Relaxed structures from a DFT study of K on Hf's site in HfO2 (P21/c)

They can include metastable forms and reference structures, such as a clean host or a free molecule. Learned potentials proposed many of the starting structures, and made any amorphous part.

A periodic cell (Hf47KO96, charge -2, atomic moments summing to 0.9 μB), relaxed in r2SCAN:
144
Lattice="-4.249 10.3634 -5.2171 -4.249 -10.3634 -5.2171 -6.8419 0 10.4537" pbc="T T T"
K -7.484 0.031 -8.95
O -8.877 -1.521 -7.635
O -6.863 -4.325 -7.029
Hf -10.228 -0.209 -6.759
O -6.804 0.872 -6.729
Hf -8.052 -2.833 -6.305
Hf -8.051 2.337 -6.296
O -6.314 -1.754 -6.043
O -6.318 3.471 -6.007
O -4.597 -9.011 -5.47
O -4.491 -3.918 -5.339
O -9.614 1.234 -5.257
O -4.446 1.28 -5.268
O -4.491 6.363 -5.333
O -9.112 -1.261 -5.072
O -7.295 -3.47 -4.388
O -7.316 6.891 -4.412
O -7.347 1.792 -4.305
Hf -5.514 -7.637 -4.119
Hf -10.678 -2.368 -4.13
Hf -5.586 -2.378 -4.132
Hf -5.595 2.808 -4.114
Hf -5.603 7.985 -4.141
Hf -8.438 -4.995 -3.688
Hf -3.355 -4.971 -3.689
Hf -8.478 0.221 -3.675
Hf -3.343 0.228 -3.667
Hf -8.475 5.393 -3.695
Hf -3.367 5.374 -3.7
O -6.729 -6.082 -3.41
O -11.851 -0.872 -3.388
O -6.748 -0.852 -3.431
O -6.75 4.33 -3.41
O -4.936 6.423 -2.753
O -10.015 -3.858 -2.729
O -4.933 -3.85 -2.731
O -10.052 1.331 -2.677
O -4.946 1.327 -2.708
O -5.078 -8.934 -2.57
O -4.38 -6.494 -2.498
O -9.551 -1.344 -2.481
O -4.464 -1.339 -2.492
O -9.535 3.838 -2.491
O -4.441 3.822 -2.493
O -7.716 -4.35 -1.792
O -2.612 -4.293 -1.801
O -12.84 0.845 -1.767
O -7.749 0.833 -1.757
O -2.634 0.874 -1.807
O -7.732 6.047 -1.789
Hf -5.988 -5.434 -1.533
Hf -11.123 -0.227 -1.498
Hf -6.008 -0.212 -1.52
Hf -6.007 4.964 -1.528
Hf -8.87 -2.819 -1.103
Hf -3.81 -2.805 -1.084
Hf -8.904 2.367 -1.065
Hf -3.778 2.375 -1.068
Hf -8.887 7.569 -1.071
O -7.17 -6.928 -0.8
O -7.168 -1.753 -0.829
O -12.317 -1.734 -0.786
O -2.209 -1.651 -0.79
O -7.175 3.435 -0.815
O -2.1 3.487 -0.802
O -7.2 8.653 -0.773
O -10.437 -3.97 -0.132
O -5.378 -3.939 -0.113
O -10.469 1.242 -0.08
O -5.364 1.255 -0.109
O -5.357 6.43 -0.119
O -10.466 6.454 -0.1
O -9.962 -6.451 0.129
O -4.873 -6.441 0.116
O -9.958 -1.292 0.104
O -4.908 -1.253 0.127
O -9.938 3.949 0.119
O -4.878 3.923 0.118
O -8.153 -8.633 0.832
O -8.171 -3.458 0.815
O -13.295 -3.425 0.839
O -8.167 1.727 0.828
O -3.055 1.725 0.818
O -13.243 1.969 0.794
O -8.154 6.905 0.825
Hf -11.496 -2.523 0.996
Hf -6.423 -7.571 1.097
Hf -6.451 -2.375 1.091
Hf -11.558 2.835 1.086
Hf -6.44 2.794 1.083
Hf -9.3 -5.002 1.547
Hf -9.37 0.228 1.541
Hf -4.22 0.214 1.529
Hf -9.33 5.405 1.55
O -7.576 -6.027 1.787
O -7.627 -0.862 1.794
O -2.534 -0.866 1.797
O -7.603 4.313 1.798
O -12.676 4.401 1.799
O -12.153 -0.858 1.899
O -10.876 -3.85 2.502
O -5.78 -3.841 2.493
O -5.803 1.331 2.491
O -10.894 6.546 2.512
O -10.875 1.394 2.561
O -10.406 -6.515 2.742
O -5.321 -1.343 2.726
O -5.293 3.828 2.725
O -10.387 9.04 2.681
O -10.294 -1.302 2.793
O -10.392 3.889 2.764
O -8.57 -4.311 3.428
O -3.521 0.826 3.44
O -8.577 0.878 3.424
O -8.572 6.037 3.437
Hf -11.994 -5.421 3.721
Hf -6.831 -5.387 3.702
Hf -6.874 -0.21 3.689
Hf -6.865 4.94 3.678
Hf -11.996 4.952 3.717
Hf -11.999 -0.154 3.842
Hf -4.637 2.356 4.14
Hf -9.817 7.565 4.126
Hf -9.742 -7.996 4.198
Hf -9.751 -2.838 4.171
Hf -9.752 2.392 4.157
O -7.98 -6.878 4.352
O -8.053 -1.713 4.423
O -8.019 3.448 4.42
O -6.205 1.253 5.096
O -11.008 8.911 5.144
O -10.855 -6.406 5.344
O -5.737 -1.249 5.326
O -10.857 -1.248 5.382
O -10.832 3.894 5.366
O -9.021 -3.445 6.038
O -8.985 1.71 6.043
Hf -7.292 -2.358 6.312
Hf -7.276 2.796 6.325
Hf -5.078 0.215 6.752
O -8.484 -0.88 7.047
O -8.462 4.312 7.027
O -6.63 1.316 7.679
Hf -7.733 -0.215 8.943

A periodic cell (Hf23KO48, charge +1), relaxed in r2SCAN:
72
Lattice="5.9776 -5.1817 -5.2301 5.9776 5.1817 -5.2301 3.3847 0 10.4407" pbc="T T T"
O 8.56 0.945 -7.091
Hf 10.193 -0.345 -6.861
Hf 7.327 -2.773 -6.187
O 9.008 -1.648 -6.048
O 10.937 1.256 -5.662
O 6.139 -1.242 -5.112
O 11.328 -1.225 -5.108
Hf 9.836 2.494 -4.501
O 8.043 -3.234 -4.415
O 7.994 1.74 -4.443
Hf 9.738 -2.339 -4.121
O 5.455 -4.012 -3.716
Hf 6.839 0.197 -3.707
Hf 12.046 0.176 -3.715
O 8.593 -0.792 -3.415
O 10.47 1.369 -2.845
O 5.269 1.206 -2.747
O 5.71 -1.482 -2.499
O 10.892 -1.296 -2.489
O 5.647 3.658 -2.487
O 12.69 0.828 -1.782
O 7.586 0.867 -1.818
O 2.495 0.907 -1.743
O 7.608 -4.289 -1.642
Hf 14.406 -0.303 -1.509
Hf 4.215 -0.2 -1.506
Hf 9.343 -0.169 -1.55
Hf 6.624 -2.715 -1.062
Hf 11.545 2.311 -1.097
Hf 6.421 2.37 -1.093
O 8.117 3.5 -0.821
O 2.923 -1.629 -0.735
O 8.229 -1.646 -0.742
O 9.943 1.297 -0.172
O 4.846 1.279 -0.096
O 5.363 -1.261 0.101
O 10.456 -1.219 0.148
O 7.174 1.757 0.801
O 12.209 1.775 0.768
O 7.138 -3.374 0.895
Hf 8.909 2.811 1.051
Hf 8.905 -2.312 1.204
K 1.517 -0.304 1.384
Hf 11.116 0.222 1.524
Hf 5.985 0.308 1.503
O 12.774 -0.904 1.758
O 7.681 -0.81 1.797
O 7.739 4.31 1.809
O 3.689 -1.2 2.18
O 9.53 1.343 2.472
O 4.367 1.362 2.569
O 9.484 -3.819 2.669
O 10.02 3.847 2.68
O 10.013 -1.287 2.754
O 5.026 -1.175 2.839
O 6.721 0.939 3.385
Hf 8.418 -0.172 3.673
Hf 3.292 -0.063 3.937
Hf 10.591 2.376 4.075
Hf 5.517 2.406 4.175
O 7.195 -1.662 4.373
O 7.151 3.486 4.42
O 9.096 1.21 5.088
O 9.433 3.741 5.134
O 8.938 -3.931 5.214
O 3.943 1.336 5.273
O 4.449 -1.19 5.376
O 6.297 1.679 6.024
Hf 7.914 -2.25 6.246
Hf 8.014 2.772 6.28
Hf 5.097 0.262 6.85
O 6.773 -0.854 7.104

A periodic cell (Hf23KO48, charge -1), relaxed in HSE06:
72
Lattice="5.9776 -5.1817 -5.2301 5.9776 5.1817 -5.2301 3.3847 0 10.4407" pbc="T T T"
O 8.38 0.739 -6.988
Hf 10.162 -0.249 -6.747
Hf 7.266 2.369 -6.355
O 8.93 -1.901 -5.872
O 10.879 1.202 -5.345
O 6.292 -1.308 -5.123
O 11.301 -1.283 -5.069
O 7.987 1.799 -4.435
Hf 9.777 2.749 -4.222
Hf 4.712 -2.431 -4.12
Hf 9.797 -2.338 -4.03
Hf 6.858 0.226 -3.741
Hf 11.996 0.235 -3.738
O 8.662 -0.72 -3.498
O 7.94 -3.082 -2.963
O 5.272 1.285 -2.745
O 10.445 1.362 -2.744
O 5.125 -3.785 -2.595
O 5.787 -1.277 -2.547
O 10.879 -1.319 -2.495
O 5.601 3.719 -2.424
O 7.904 -4.08 -1.905
O 7.619 0.935 -1.862
O 12.779 0.92 -1.904
O 2.428 0.832 -1.746
Hf 4.187 -0.224 -1.55
Hf 9.313 -0.162 -1.553
Hf 14.457 -0.241 -1.568
Hf 6.418 -2.772 -1.208
Hf 6.389 2.362 -1.105
O 3.045 -1.786 -0.879
O 8.101 -1.599 -0.802
O 8.102 3.562 -0.842
O 9.992 1.276 -0.151
O 4.821 1.241 -0.102
O 5.378 -1.29 0.041
O 10.435 -1.249 0.088
O 7.221 -3.537 0.65
O 7.196 1.688 0.748
O 12.331 1.669 0.788
Hf 8.867 -2.374 0.988
Hf 8.884 2.81 1.029
K 0.952 0.072 1.375
Hf 6.011 0.185 1.487
Hf 11.112 0.209 1.499
O 7.715 -0.902 1.792
O 3.018 -0.85 1.786
O 7.686 4.252 1.816
O 12.743 -0.945 1.855
O 9.549 -3.857 2.373
O 9.537 1.343 2.448
O 4.532 1.34 2.491
O 10.043 3.847 2.626
O 9.988 -1.342 2.654
O 5.169 -1.325 2.793
O 6.812 0.932 3.372
Hf 3.512 -0.298 3.642
Hf 8.44 -0.219 3.681
Hf 10.571 -2.761 3.96
Hf 5.644 -2.826 4.133
Hf 5.587 2.381 4.138
O 7.313 -1.693 4.459
O 7.133 3.606 4.473
O 9.104 -3.81 4.923
O 4.054 1.234 5.069
O 9.097 1.173 5.098
O 9.442 3.719 5.091
O 4.505 -1.289 5.306
O 6.333 1.694 6.015
Hf 8.019 2.815 6.299
Hf 5.15 0.185 6.714
O 6.856 -0.898 7.014

A periodic cell (Hf23KO48, charge -2, net moment 1 μB), relaxed in HSE06:
72
Lattice="5.9776 -5.1817 -5.2301 5.9776 5.1817 -5.2301 3.3847 0 10.4407" pbc="T T T"
O 8.431 0.826 -7.02
Hf 10.233 -0.215 -6.826
Hf 7.32 -2.806 -6.274
O 9.048 -1.687 -6.103
O 10.872 1.202 -5.323
O 11.372 -1.25 -5.12
O 6.201 -1.248 -5.131
O 8.051 -3.21 -4.447
O 7.99 1.809 -4.394
Hf 9.81 2.657 -4.267
Hf 9.742 -2.33 -4.18
Hf 6.847 0.201 -3.725
Hf 11.995 0.204 -3.698
O 8.641 -0.751 -3.46
O 5.282 1.251 -2.762
O 10.412 1.367 -2.721
O 5.162 -3.745 -2.606
O 5.856 -1.329 -2.533
O 10.892 -1.285 -2.498
O 5.624 3.669 -2.46
O 2.508 0.839 -1.789
O 7.591 0.86 -1.807
O 12.698 0.851 -1.806
Hf 4.239 -0.246 -1.558
O 7.668 -4.326 -1.542
Hf 9.314 -0.202 -1.534
Hf 14.463 -0.204 -1.536
Hf 6.453 -2.837 -1.12
Hf 6.409 2.36 -1.101
O 8.17 3.423 -0.856
O 3.028 -1.745 -0.82
O 8.175 -1.724 -0.829
O 4.86 1.242 -0.126
O 9.967 1.261 -0.119
O 5.367 -1.277 0.067
O 10.446 -1.242 0.116
O 7.16 1.742 0.815
O 12.265 1.733 0.801
O 7.122 -3.378 0.887
Hf 8.881 -2.365 1.096
Hf 8.889 2.806 1.06
K 1.021 0.035 1.472
Hf 5.965 0.239 1.511
Hf 11.108 0.209 1.531
O 12.824 -0.839 1.73
O 7.711 -0.827 1.773
O 7.744 4.337 1.769
O 3.189 -0.837 1.865
O 9.573 -3.863 2.451
O 9.514 1.349 2.48
O 4.446 1.398 2.515
O 10.002 -1.334 2.712
O 10.059 3.844 2.652
O 5.026 -1.286 2.755
O 6.738 0.893 3.4
Hf 8.435 -0.227 3.687
Hf 3.346 -0.144 3.818
Hf 5.559 2.406 4.126
Hf 10.637 2.381 4.091
Hf 5.588 -2.829 4.157
O 7.241 -1.692 4.403
O 7.186 3.519 4.392
O 9.004 -3.831 4.959
O 9.107 1.203 5.089
O 9.463 3.753 5.113
O 4.035 1.292 5.154
O 4.479 -1.24 5.337
O 6.332 1.71 6.012
Hf 8.092 -2.452 6.304
Hf 8.029 2.809 6.273
Hf 5.173 0.208 6.758
O 6.883 -0.904 7.022

A periodic cell (Hf23KO48, charge -2, net moment 1 μB), relaxed in HSE06:
72
Lattice="5.9776 -5.1817 -5.2301 5.9776 5.1817 -5.2301 3.3847 0 10.4407" pbc="T T T"
O 8.427 0.816 -7.016
Hf 10.232 -0.216 -6.82
Hf 7.32 -2.81 -6.271
Hf 7.26 2.381 -6.342
O 9.051 -1.696 -6.103
O 10.865 1.203 -5.315
O 11.373 -1.252 -5.118
O 6.2 -1.249 -5.13
O 8.048 -3.211 -4.443
O 7.993 1.81 -4.386
Hf 9.743 -2.338 -4.178
Hf 9.82 2.668 -4.243
Hf 6.851 0.2 -3.721
Hf 11.995 0.198 -3.695
O 8.644 -0.755 -3.46
O 5.284 1.251 -2.758
O 10.412 1.349 -2.718
O 5.153 -3.743 -2.6
O 5.856 -1.33 -2.531
O 10.893 -1.297 -2.495
O 5.622 3.666 -2.457
O 2.506 0.833 -1.784
O 12.696 0.844 -1.8
O 7.591 0.853 -1.8
Hf 4.238 -0.25 -1.552
O 7.656 -4.335 -1.532
Hf 9.315 -0.208 -1.532
Hf 14.461 -0.208 -1.536
Hf 6.449 -2.838 -1.116
Hf 6.411 2.357 -1.097
O 8.173 3.416 -0.852
O 3.036 -1.755 -0.82
O 8.176 -1.732 -0.827
O 4.862 1.24 -0.123
O 9.966 1.258 -0.116
O 5.371 -1.277 0.068
O 10.446 -1.247 0.119
O 7.158 1.739 0.824
O 12.26 1.737 0.803
O 7.116 -3.377 0.895
Hf 8.88 -2.371 1.098
Hf 8.891 2.8 1.062
K 0.995 0.049 1.479
Hf 5.966 0.232 1.516
Hf 11.108 0.207 1.53
O 12.829 -0.835 1.728
O 3.144 -0.821 1.85
O 7.71 -0.831 1.777
O 7.748 4.336 1.769
O 9.571 -3.867 2.453
O 9.514 1.345 2.484
O 4.443 1.388 2.52
O 4.977 -1.311 2.724
O 10 -1.338 2.714
O 10.061 3.84 2.653
O 6.729 0.878 3.409
Hf 8.438 -0.228 3.691
Hf 3.343 -0.149 3.812
Hf 5.557 2.4 4.131
Hf 5.582 -2.828 4.153
O 7.242 -1.697 4.402
O 7.19 3.508 4.389
O 9.001 -3.832 4.961
O 9.11 1.202 5.094
O 9.464 3.753 5.115
O 4.03 1.285 5.155
O 4.482 -1.242 5.333
O 6.327 1.712 6.02
Hf 8.089 -2.452 6.305
Hf 8.029 2.804 6.275
Hf 5.171 0.205 6.761
O 6.884 -0.904 7.024

A periodic cell (Hf23KO48, net moment 1 μB), relaxed in HSE06:
72
Lattice="5.9776 -5.1817 -5.2301 5.9776 5.1817 -5.2301 3.3847 0 10.4407" pbc="T T T"
O 8.388 0.753 -7.002
Hf 10.151 -0.248 -6.758
Hf 7.265 2.362 -6.355
O 8.943 -1.884 -5.875
O 10.83 1.224 -5.295
O 6.296 -1.322 -5.114
O 11.349 -1.249 -5.105
O 7.98 1.774 -4.425
Hf 9.725 2.758 -4.163
Hf 4.706 -2.432 -4.117
Hf 9.917 -2.309 -4.101
Hf 6.858 0.203 -3.736
Hf 12.002 0.242 -3.714
O 8.649 -0.818 -3.456
O 7.967 -3.12 -3.09
O 5.283 1.268 -2.749
O 10.439 1.356 -2.716
O 5.164 -3.789 -2.549
O 5.776 -1.29 -2.529
O 10.917 -1.301 -2.506
O 5.589 3.703 -2.434
O 7.971 -3.865 -2.022
O 7.641 0.926 -1.873
O 12.81 0.959 -1.928
O 2.43 0.845 -1.753
Hf 4.166 -0.207 -1.552
Hf 14.458 -0.241 -1.566
Hf 9.315 -0.186 -1.544
Hf 6.279 -2.728 -1.089
Hf 6.426 2.36 -1.135
O 3.041 -1.776 -0.845
O 8.066 -1.631 -0.816
O 8.12 3.584 -0.849
O 4.846 1.261 -0.115
O 10.004 1.265 -0.136
O 5.339 -1.276 0.082
O 10.409 -1.267 0.078
O 7.243 -3.598 0.583
O 7.203 1.693 0.735
O 12.352 1.645 0.784
Hf 8.861 -2.387 0.982
Hf 8.891 2.808 1.038
K 0.891 0.028 1.383
Hf 6.034 0.205 1.491
Hf 11.106 0.203 1.497
O 7.696 -0.931 1.795
O 2.964 -0.827 1.835
O 7.685 4.241 1.829
O 12.731 -0.964 1.866
O 9.553 -3.855 2.366
O 9.534 1.341 2.45
O 4.534 1.357 2.475
O 10.045 3.848 2.632
O 9.978 -1.335 2.65
O 5.148 -1.325 2.796
O 6.812 0.938 3.358
Hf 3.56 -0.306 3.662
Hf 8.437 -0.222 3.683
Hf 10.573 -2.751 3.949
Hf 5.645 -2.837 4.146
Hf 5.597 2.392 4.134
O 7.307 -1.681 4.48
O 7.118 3.629 4.488
O 9.12 -3.806 4.929
O 4.034 1.233 5.046
O 9.099 1.157 5.097
O 9.427 3.697 5.084
O 4.518 -1.296 5.316
O 6.324 1.677 5.997
Hf 8.007 2.795 6.296
Hf 5.148 0.18 6.715
O 6.848 -0.907 7.03

A periodic cell (Hf23KO48, charge -1), relaxed in DD-RSH-CAM:
72
Lattice="5.9776 -5.1817 -5.2301 5.9776 5.1817 -5.2301 3.3847 0 10.4407" pbc="T T T"
O 8.392 0.758 -7.009
Hf 10.161 -0.239 -6.747
Hf 7.263 2.372 -6.355
O 8.919 -1.896 -5.852
O 10.891 1.206 -5.345
O 6.279 -1.311 -5.12
O 11.289 -1.281 -5.065
O 7.997 1.775 -4.458
Hf 9.773 2.739 -4.225
Hf 9.798 -2.331 -4.024
Hf 6.861 0.221 -3.745
Hf 11.999 0.234 -3.739
O 8.661 -0.723 -3.478
O 7.945 -3.096 -2.955
O 5.284 1.277 -2.752
O 10.457 1.362 -2.746
O 5.132 -3.781 -2.589
O 5.78 -1.278 -2.548
O 10.868 -1.317 -2.489
O 5.58 3.71 -2.416
O 7.919 -4.061 -1.911
O 7.62 0.944 -1.874
O 12.784 0.936 -1.92
O 2.439 0.848 -1.772
Hf 4.185 -0.222 -1.554
Hf 14.446 -0.24 -1.567
Hf 9.31 -0.154 -1.548
Hf 6.428 -2.767 -1.21
Hf 6.391 2.363 -1.104
O 3.034 -1.767 -0.862
O 8.104 -1.595 -0.795
O 8.099 3.567 -0.825
O 10.006 1.281 -0.154
O 4.836 1.239 -0.106
O 5.366 -1.296 0.044
O 10.424 -1.253 0.095
O 7.228 -3.546 0.639
O 7.201 1.677 0.735
O 12.341 1.656 0.767
Hf 8.865 -2.378 0.989
Hf 8.879 2.807 1.031
K 0.943 0.063 1.387
Hf 6.016 0.183 1.486
Hf 11.118 0.209 1.495
O 3.002 -0.89 1.817
O 7.71 -0.912 1.803
O 7.679 4.242 1.83
O 12.736 -0.956 1.869
O 9.564 -3.855 2.368
O 9.55 1.343 2.442
O 4.539 1.338 2.484
O 10.03 3.857 2.629
O 9.979 -1.333 2.659
O 5.162 -1.308 2.802
O 6.82 0.945 3.354
Hf 3.508 -0.296 3.648
Hf 8.435 -0.214 3.681
Hf 10.572 -2.755 3.953
Hf 5.647 -2.816 4.128
Hf 5.59 2.384 4.134
O 7.308 -1.68 4.47
O 7.125 3.615 4.486
O 9.114 -3.808 4.916
O 4.068 1.239 5.065
O 9.109 1.171 5.09
O 9.428 3.708 5.087
O 4.49 -1.29 5.311
O 6.343 1.675 5.993
Hf 8.094 -2.433 6.317
Hf 8.008 2.808 6.3
Hf 5.152 0.181 6.711
O 6.848 -0.912 7.027

A periodic cell (Hf23KO48, charge -3), relaxed in DD-RSH-CAM:
72
Lattice="5.9776 -5.1817 -5.2301 5.9776 5.1817 -5.2301 3.3847 0 10.4407" pbc="T T T"
O 8.428 0.821 -7.034
Hf 10.227 -0.195 -6.796
Hf 7.333 -2.81 -6.28
Hf 7.285 2.387 -6.327
O 9.05 -1.678 -6.088
O 10.879 1.211 -5.297
O 11.359 -1.256 -5.1
O 6.222 -1.247 -5.122
O 8.066 -3.231 -4.473
O 8.023 1.749 -4.431
Hf 9.747 -2.355 -4.179
Hf 9.787 2.784 -4.152
Hf 6.871 0.204 -3.721
Hf 11.983 0.217 -3.697
O 8.637 -0.789 -3.434
O 5.301 1.251 -2.767
O 10.412 1.347 -2.713
O 5.124 -3.717 -2.578
O 5.843 -1.323 -2.519
O 10.883 -1.311 -2.492
O 5.591 3.662 -2.429
O 2.513 0.849 -1.821
O 7.605 0.867 -1.812
O 12.703 0.854 -1.815
Hf 4.23 -0.244 -1.555
O 7.663 -4.303 -1.539
Hf 9.321 -0.203 -1.53
Hf 14.451 -0.212 -1.541
Hf 6.441 -2.844 -1.095
Hf 6.412 2.358 -1.091
O 3.048 -1.746 -0.821
O 8.165 -1.709 -0.808
O 8.149 3.415 -0.811
O 4.874 1.24 -0.134
O 9.985 1.261 -0.12
O 5.354 -1.261 0.087
O 10.449 -1.247 0.113
O 7.167 1.721 0.818
O 12.276 1.744 0.803
O 7.134 -3.379 0.896
Hf 8.897 -2.383 1.077
Hf 8.887 2.802 1.059
K 0.882 0.109 1.483
Hf 5.993 0.19 1.538
Hf 11.126 0.218 1.518
O 12.832 -0.832 1.735
O 7.76 -0.83 1.782
O 7.731 4.323 1.79
O 2.902 -0.926 1.885
O 9.581 -3.875 2.43
O 9.541 1.35 2.48
O 4.466 1.355 2.488
O 10.057 3.849 2.648
O 10.017 -1.345 2.712
O 5.122 -1.343 2.754
O 6.768 0.892 3.405
Hf 3.317 -0.217 3.686
Hf 8.464 -0.227 3.691
Hf 5.602 -2.794 4.135
Hf 5.561 2.381 4.122
O 7.285 -1.689 4.43
O 7.177 3.515 4.404
O 9 -3.81 4.929
O 9.12 1.202 5.091
O 4.048 1.271 5.115
O 9.455 3.743 5.108
O 4.467 -1.252 5.314
O 6.335 1.708 6.007
Hf 8.087 -2.437 6.308
Hf 8.03 2.809 6.279
Hf 5.159 0.2 6.728
O 6.88 -0.896 7.019

A periodic cell (Hf23KO48, charge -2, net moment 1 μB), relaxed in DD-RSH-CAM:
72
Lattice="5.9776 -5.1817 -5.2301 5.9776 5.1817 -5.2301 3.3847 0 10.4407" pbc="T T T"
O 8.433 0.829 -7.033
Hf 10.228 -0.212 -6.823
Hf 7.323 -2.804 -6.273
Hf 7.262 2.383 -6.341
O 9.046 -1.679 -6.089
O 10.875 1.206 -5.316
O 6.193 -1.252 -5.124
O 11.365 -1.254 -5.112
O 8.06 -3.222 -4.461
O 8.005 1.793 -4.402
Hf 9.743 -2.339 -4.178
Hf 9.825 2.66 -4.246
Hf 6.853 0.196 -3.718
Hf 11.999 0.195 -3.694
O 8.635 -0.771 -3.444
O 5.293 1.246 -2.76
O 10.423 1.343 -2.725
O 5.156 -3.74 -2.597
O 5.846 -1.327 -2.527
O 10.886 -1.296 -2.491
O 5.609 3.661 -2.45
O 2.514 0.846 -1.799
O 7.598 0.865 -1.813
O 12.703 0.856 -1.814
Hf 4.235 -0.248 -1.551
O 7.669 -4.319 -1.546
Hf 9.313 -0.204 -1.532
Hf 14.457 -0.207 -1.535
Hf 6.455 -2.834 -1.116
Hf 6.413 2.358 -1.094
O 3.03 -1.745 -0.806
O 8.169 -1.718 -0.813
O 8.164 3.43 -0.837
O 4.874 1.239 -0.124
O 9.976 1.263 -0.124
O 5.36 -1.281 0.072
O 10.437 -1.247 0.122
O 7.165 1.725 0.813
O 12.266 1.729 0.786
O 7.126 -3.39 0.881
Hf 8.879 -2.371 1.098
Hf 8.888 2.796 1.062
K 0.984 0.054 1.477
Hf 5.968 0.224 1.523
Hf 11.111 0.208 1.527
O 12.822 -0.844 1.74
O 7.705 -0.844 1.794
O 7.741 4.323 1.784
O 3.12 -0.832 1.854
O 9.58 -3.868 2.448
O 9.525 1.344 2.479
O 4.452 1.385 2.516
O 4.958 -1.311 2.724
O 9.993 -1.334 2.716
O 10.052 3.843 2.657
O 6.737 0.887 3.399
Hf 8.437 -0.227 3.694
Hf 3.343 -0.146 3.815
Hf 5.585 -2.819 4.146
Hf 5.561 2.402 4.13
O 7.238 -1.687 4.416
O 7.182 3.518 4.403
O 9.007 -3.825 4.953
O 9.122 1.201 5.092
O 9.455 3.746 5.115
O 4.039 1.286 5.151
O 4.471 -1.242 5.338
O 6.334 1.7 6.006
Hf 8.084 -2.454 6.305
Hf 8.026 2.8 6.276
Hf 5.173 0.203 6.763
O 6.877 -0.912 7.038

A periodic cell (Hf23KO48, net moment 1 μB), relaxed in DD-RSH-CAM:
72
Lattice="5.9776 -5.1817 -5.2301 5.9776 5.1817 -5.2301 3.3847 0 10.4407" pbc="T T T"
O 8.401 0.772 -7.024
Hf 10.153 -0.24 -6.764
Hf 7.263 2.368 -6.355
O 8.935 -1.875 -5.859
O 10.842 1.226 -5.298
O 6.285 -1.327 -5.111
O 11.335 -1.249 -5.096
O 7.99 1.75 -4.448
Hf 9.722 2.749 -4.174
Hf 9.914 -2.306 -4.1
Hf 6.86 0.196 -3.74
Hf 12.007 0.245 -3.718
O 8.646 -0.822 -3.445
O 7.971 -3.145 -3.06
O 5.294 1.26 -2.759
O 10.449 1.356 -2.722
O 5.171 -3.785 -2.55
O 5.768 -1.29 -2.528
O 10.904 -1.299 -2.506
O 5.576 3.697 -2.424
O 7.967 -3.882 -2.008
O 7.642 0.935 -1.885
O 12.812 0.964 -1.937
O 2.443 0.865 -1.774
Hf 4.163 -0.204 -1.557
Hf 14.453 -0.244 -1.565
Hf 9.309 -0.181 -1.545
Hf 6.285 -2.72 -1.09
Hf 6.428 2.36 -1.135
O 3.026 -1.754 -0.829
O 8.063 -1.619 -0.806
O 8.114 3.586 -0.827
O 4.858 1.263 -0.122
O 10.014 1.268 -0.143
O 5.331 -1.28 0.083
O 10.401 -1.267 0.08
O 7.244 -3.59 0.583
O 7.21 1.685 0.724
O 12.361 1.637 0.766
Hf 8.859 -2.383 0.982
Hf 8.888 2.809 1.042
K 0.892 0.018 1.382
Hf 6.035 0.204 1.492
Hf 11.11 0.205 1.495
O 7.693 -0.934 1.805
O 7.68 4.238 1.84
O 12.728 -0.966 1.872
O 2.951 -0.868 1.864
O 9.567 -3.847 2.362
O 9.546 1.343 2.446
O 4.538 1.354 2.467
O 10.037 3.859 2.634
O 9.971 -1.326 2.658
O 5.148 -1.316 2.805
O 6.818 0.947 3.344
Hf 3.56 -0.312 3.665
Hf 8.433 -0.217 3.686
Hf 10.575 -2.745 3.948
Hf 5.651 -2.831 4.142
Hf 5.595 2.391 4.129
O 7.304 -1.673 4.488
O 7.111 3.63 4.493
O 9.131 -3.808 4.922
O 4.046 1.235 5.043
O 9.11 1.155 5.092
O 9.414 3.687 5.083
O 4.508 -1.297 5.319
O 6.333 1.667 5.979
Hf 8.088 -2.431 6.321
Hf 8 2.792 6.298
Hf 5.15 0.179 6.715
O 6.842 -0.917 7.041

A periodic cell (Hf23KO48, charge +1), relaxed in HSE06:
72
Lattice="5.9776 -5.1817 -5.2301 5.9776 5.1817 -5.2301 3.3847 0 10.4407" pbc="T T T"
O 8.424 0.828 -7.005
Hf 10.214 -0.231 -6.87
O 8.995 -1.784 -5.903
O 10.93 1.138 -5.341
O 6.159 -1.169 -5.189
O 11.396 -1.262 -5.079
O 6.847 -3.449 -4.579
O 7.985 1.766 -4.424
Hf 9.822 2.494 -4.434
Hf 4.722 -2.382 -4.068
Hf 9.94 -2.24 -4.118
Hf 6.833 0.193 -3.736
Hf 12.07 0.246 -3.671
O 8.58 -0.919 -3.418
O 5.296 1.246 -2.751
O 10.514 1.408 -2.747
O 5.07 -3.745 -2.562
O 5.847 -1.313 -2.534
O 10.918 -1.254 -2.502
O 5.631 3.689 -2.471
O 7.648 0.919 -1.876
O 7.751 -4.194 -1.783
O 2.505 0.902 -1.757
O 12.831 0.93 -1.829
Hf 4.231 -0.226 -1.531
Hf 9.307 -0.195 -1.537
Hf 6.477 -2.838 -1.176
Hf 6.437 2.355 -1.131
O 8.141 -1.649 -0.799
O 8.109 3.542 -0.825
O 2.946 -1.656 -0.733
O 4.842 1.269 -0.109
O 9.989 1.285 -0.136
O 5.351 -1.307 0.067
O 10.431 -1.216 0.106
O 7.201 1.702 0.733
O 7.21 -3.469 0.762
O 12.335 1.674 0.788
Hf 8.91 2.799 1.038
Hf 8.861 -2.318 1.067
K 1.528 -0.414 1.429
Hf 11.102 0.228 1.523
Hf 6.004 0.278 1.468
O 12.726 -0.952 1.837
O 7.644 -0.874 1.818
O 7.724 4.255 1.835
O 3.754 -1.159 2.191
O 9.579 -3.831 2.453
O 4.399 1.409 2.481
O 9.52 1.351 2.459
O 9.96 -1.279 2.676
O 10.051 3.838 2.663
O 5.051 -1.137 2.865
O 6.738 0.974 3.334
Hf 8.388 -0.184 3.694
Hf 8.493 4.882 3.653
Hf 3.322 -0.054 3.929
Hf 10.678 -2.687 3.972
Hf 10.598 2.366 4.076
Hf 5.643 -2.859 4.207
Hf 5.573 2.421 4.153
O 7.203 -1.63 4.469
O 7.152 3.575 4.453
O 9.083 -3.761 4.988
O 9.084 1.259 5.079
O 9.442 3.785 5.117
O 4.044 1.338 5.178
O 4.462 -1.222 5.383
O 6.356 1.665 5.984
Hf 8.025 2.807 6.279
Hf 5.184 0.218 6.786
O 6.855 -0.928 7.104
